Relaxed structures: In2Ga2SbBi3

Biaxial strain was applied to In2Ga2SbBi3 in the (001) plane. Positive strain is tensile. Indices refer to the conventional cell of the ordered crystal (Pm). The atoms and the rest of the lattice relaxed, so that the only stress is the imposed one.

In2Ga2SbBi3 (Pm), -1.2% biaxial strain in the (001) plane, relaxed in PBEsol (VASP):
{"group": "Pm", "cell": {"a": 4.693, "b": 4.731, "c": 9.677, "beta": 90.15}, "sites": [["Bi", "1a", 0.5997, 0, 0.2404], ["Bi", "1a", 0.6139, 0, 0.7574], ["Bi", "1b", 0.3901, 0.5, 0.9897], ["Ga", "1a", 0.998, 0, 0.9987], ["Ga", "1b", 0.0039, 0.5, 0.7483], ["In", "1a", 0.9949, 0, 0.5006], ["In", "1b", 0.0139, 0.5, 0.2511], ["Sb", "1b", 0.3856, 0.5, 0.5138]]}

In2Ga2SbBi3 (Pm), -2.4% biaxial strain in the (001) plane, relaxed in PBEsol (VASP):
{"group": "Pm", "cell": {"a": 4.636, "b": 4.674, "c": 9.823, "beta": 90.2}, "sites": [["Bi", "1a", 0.5984, 0, 0.2394], ["Bi", "1a", 0.6125, 0, 0.7574], ["Bi", "1b", 0.3911, 0.5, 0.9895], ["Ga", "1a", 0.9917, 0, 0.9988], ["Ga", "1b", 0.01, 0.5, 0.7482], ["In", "1a", 0.9862, 0, 0.5001], ["In", "1b", 0.0229, 0.5, 0.2518], ["Sb", "1b", 0.3873, 0.5, 0.5147]]}

In2Ga2SbBi3 (Pm), -3.6% biaxial strain in the (001) plane, relaxed in PBEsol (VASP):
{"group": "Pm", "cell": {"a": 4.578, "b": 4.616, "c": 9.981, "beta": 90.26}, "sites": [["Bi", "1a", 0.5973, 0, 0.2377], ["Bi", "1a", 0.6088, 0, 0.7575], ["Bi", "1b", 0.3937, 0.5, 0.9894], ["Ga", "1a", 0.9853, 0, 0.9985], ["Ga", "1b", 0.0158, 0.5, 0.7482], ["In", "1a", 0.9758, 0, 0.4996], ["In", "1b", 0.0343, 0.5, 0.2528], ["Sb", "1b", 0.389, 0.5, 0.5164]]}

In2Ga2SbBi3 (Pm), -3.6% biaxial strain in the (001) plane, other dimensions held, relaxed in PBEsol (VASP):
{"group": "Pm", "cell": {"a": 4.579, "b": 4.616, "c": 9.497, "beta": 90.12}, "sites": [["Bi", "1a", 0.5865, 0, 0.2418], ["Bi", "1a", 0.605, 0, 0.7567], ["Bi", "1b", 0.398, 0.5, 0.99], ["Ga", "1a", 0.9941, 0, 0.9994], ["Ga", "1b", 0.0075, 0.5, 0.7476], ["In", "1a", 0.9957, 0, 0.5005], ["In", "1b", 0.0127, 0.5, 0.2514], ["Sb", "1b", 0.4006, 0.5, 0.5126]]}
